Relaxed structures: La2Si3N4O3

Films of La2Si3N4O3 with (100) faces were cut to different thicknesses. Each has the bulk's composition, and bare surfaces. Indices refer to the conventional cell of the ordered crystal (P-421m). The in-plane lattice was held at the bulk's, and all atoms relaxed.

La2Si3N4O3 (P-421m), relaxed in PBEsol (Quantum ESPRESSO):
{"group": "P-42_1m", "cell": {"a": 7.771, "c": 5.103}, "sites": [["La", "4e", 0.17, 0.33, 0.4979], ["N", "8f", 0.0756, 0.8302, 0.8056], ["O", "2c", 0, 0.5, 0.838], ["O", "4e", 0.1326, 0.6326, 0.2744], ["Si", "2a", 0, 0, 0], ["Si", "4e", 0.1448, 0.6448, 0.9517]]}

The (100) surface of La2Si3N4O3 (P-421m), 3.9 Å film, relaxed in PBEsol (Quantum ESPRESSO):
12
Lattice="7.7711 0 0 0 5.1031 0 0 0 15.6388" pbc="T T F"
O 4.693 3.627 6.716
N 6.515 1.112 6.913
La 2.294 2.47 6.872
N 1.308 4.457 6.967
Si 5.373 4.978 7.323
Si 0 0.231 7.819
O 3.886 0.736 7.819
Si 2.398 4.978 8.316
N 1.256 1.112 8.726
N 6.463 4.457 8.672
La 5.477 2.47 8.767
O 3.078 3.627 8.923

The (100) surface of La2Si3N4O3 (P-421m), 7.8 Å film, relaxed in PBEsol (Quantum ESPRESSO):
24
Lattice="7.7711 0 0 0 5.1031 0 0 0 19.5223" pbc="T T F"
La 2.101 2.657 6.621
O 4.669 3.581 6.561
N 0.789 4.251 6.615
Si 5.065 5.037 7.023
O 3.747 0.827 7.438
N 6.371 0.682 7.632
Si 0.146 5.013 7.968
N 1.33 1.095 8.537
Si 2.817 0.308 8.839
O 2.892 3.763 8.813
La 5.301 2.524 9.012
N 7.51 4.024 9.388
N 3.625 1.079 10.135
La 1.416 2.58 10.511
O 6.778 1.34 10.709
Si 6.702 4.795 10.683
N 5.216 4.008 10.986
Si 4.032 0.09 11.554
N 2.485 4.421 11.89
O 7.633 4.276 12.084
Si 1.18 0.066 12.499
N 4.675 0.852 12.908
La 5.987 2.446 12.901
O 0.784 1.523 12.962

The (100) surface of La2Si3N4O3 (P-421m), 11.7 Å film, relaxed in PBEsol (Quantum ESPRESSO):
36
Lattice="7.7711 0 0 0 5.1031 0 0 0 23.4059" pbc="T T F"
N 0.837 4.312 6.548
La 2.045 2.644 6.643
O 4.656 3.643 6.722
Si 5.078 0.018 7.079
N 6.394 0.918 7.407
O 3.759 0.849 7.643
Si 0.057 5.078 7.834
N 1.261 1.068 8.543
Si 2.725 0.277 8.927
O 2.803 3.733 8.875
La 5.187 2.529 9.098
N 7.2 4.067 9.149
N 3.384 0.997 10.333
La 1.337 2.557 10.464
Si 6.642 4.849 10.564
O 6.706 1.394 10.664
N 5.205 4.108 11.123
Si 3.886 0 11.703
O 0 4.308 11.703
N 2.566 4.108 12.283
O 1.065 1.394 12.741
Si 1.129 4.849 12.842
La 6.434 2.557 12.942
N 4.387 0.997 13.073
La 2.584 2.529 14.307
N 0.571 4.067 14.257
Si 5.046 0.277 14.479
O 4.968 3.733 14.531
N 6.51 1.068 14.863
Si 7.714 5.078 15.572
O 4.012 0.849 15.762
N 1.377 0.918 15.999
Si 2.693 0.018 16.327
O 3.115 3.643 16.684
La 5.726 2.644 16.763
N 6.934 4.312 16.858
